Ba2CrAsO6 (Fm-3m)

The starting structure is that of Sr2MnSbO6 (I4mm), with Mn replaced by Cr, Sr replaced by Ba, and Sb replaced by As.

Method
VASP relaxed the atoms and the lattice in PBE+U, with PBE PAW potentials (O, Cr_pv, As, Ba_sv_GW), a 520 eV cutoff, Gaussian smearing of 0.05 eV, U = 3.7 eV on Cr d and 4×4×3 k-points along the computed cell's own vectors. r2SCAN was run once at that geometry, with no U, from the same starting spins. Its potential for Cr has the 3p shell in the core. The spins are collinear and spin–orbit coupling is left out, so no moment has an orbital part. An atom's moment is the part within a sphere round it, so the atoms' moments needn't add up to the cell's. In a test, such moments on V to Ni lay typically 0.2 to 0.4 μB from measured ordered moments. In a test, a search of spin orders like the one below ended with antiparallel spins for three in four known antiferromagnets, and with parallel ones for seven in eight ferromagnets.

Computing times, on virtual CPUs of a shared Intel Xeon server
Method | k-points | Work | Runs | Total CPU time
PBE+U (VASP) | 4×4×3 | 1 cell of 20 atoms, relaxed | 7 | 1.7 h
r2SCAN (VASP) | 4×4×3 | 1 cell of 20 atoms, fixed geometry | 1 | 23 min
A total includes any relaxation, mostly from another method's geometry, and further runs for band edges, spin states, other properties or references, whose cells and meshes can differ.

The PBE+U formation energy is against the pure elements, each relaxed by the same method but with no U on Cr. It includes the fitted corrections of Wang et al. (2021) that the Materials Project uses: −0.687 eV for each O and −1.999 eV for each Cr. In a test on known compounds, such values lay typically 0.05 eV per atom from measured enthalpies, and over 0.18 in one case of ten. It doesn't show whether the crystal is stable against other compounds.

Structure
The crystal is cubic (Fm-3m). Its 20-atom cell in JSON:
{"lattice_angstrom": [[-2.8167, 2.8167, -3.9834], [2.8167, -2.8167, -3.9834], [-5.6334, -5.6334, 0.0]], "species": ["O", "O", "O", "O", "O", "O", "O", "O", "O", "O", "O", "O", "Cr", "Cr", "As", "As", "Ba", "Ba", "Ba", "Ba"], "fractional": [[0.5028, 0.5028, 0.0], [0.9804, 0.5028, 0.0], [0.2416, 0.2416, 0.7388], [0.5028, 0.9804, 0.0], [0.9804, 0.9804, 0.0], [0.7416, 0.7416, 0.7612], [0.0028, 0.0028, 0.5], [0.4804, 0.0028, 0.5], [0.7416, 0.7416, 0.2388], [0.0028, 0.4804, 0.5], [0.4804, 0.4804, 0.5], [0.2416, 0.2416, 0.2612], [0.2416, 0.2416, 0.0], [0.7416, 0.7416, 0.5], [0.7416, 0.7416, 0.0], [0.2416, 0.2416, 0.5], [0.7416, 0.2416, 0.75], [0.2416, 0.7416, 0.75], [0.2416, 0.7416, 0.25], [0.7416, 0.2416, 0.25]]}

Spin moments in μB, in the same order of atoms:
PBE+U: 0.01 0.01 0.02 0.01 0.01 −0.02 −0.01 −0.01 −0.02 −0.01 −0.01 0.02 2.89 −2.89 0.00 0.00 0.00 0.00 0.00 0.00
r2SCAN: 0.02 0.02 0.03 0.02 0.02 −0.03 −0.02 −0.02 −0.03 −0.02 −0.02 0.03 2.82 −2.82 0.00 0.00 0.00 0.00 0.00 0.00

Results
Net spin moment of the 20-atom cell: PBE+U gives 0.00 μB, r2SCAN gives 0.00 μB
Formation energy: PBE+U gives −2.490 eV/atom
Volume: PBE+U gives 12.64 Å³ per atom

In PBE+U the state given has antiparallel spins that cancel, and a gap at the computed k-points. Its spins started with sizes of 4 μB on Cr. The cell was doubled to hold this order. The crystal was first relaxed from a start with parallel spins, and two other patterns of signs were then tried at that geometry. The lower lay 7 meV per atom of Cr below the first state, so it was relaxed in its turn and is the one given. The first had parallel spins, with a net moment of 6.00 μB for this cell. So small a difference leaves the true order open. The relaxation kept the symmetry of the atoms and their starting spins. Any distortions of under 0.02 Å were then averaged out. The crystal started in the space group I4mm and ended in Fm-3m. That change may belong to this one state at 0 K, and need not be seen in a sample.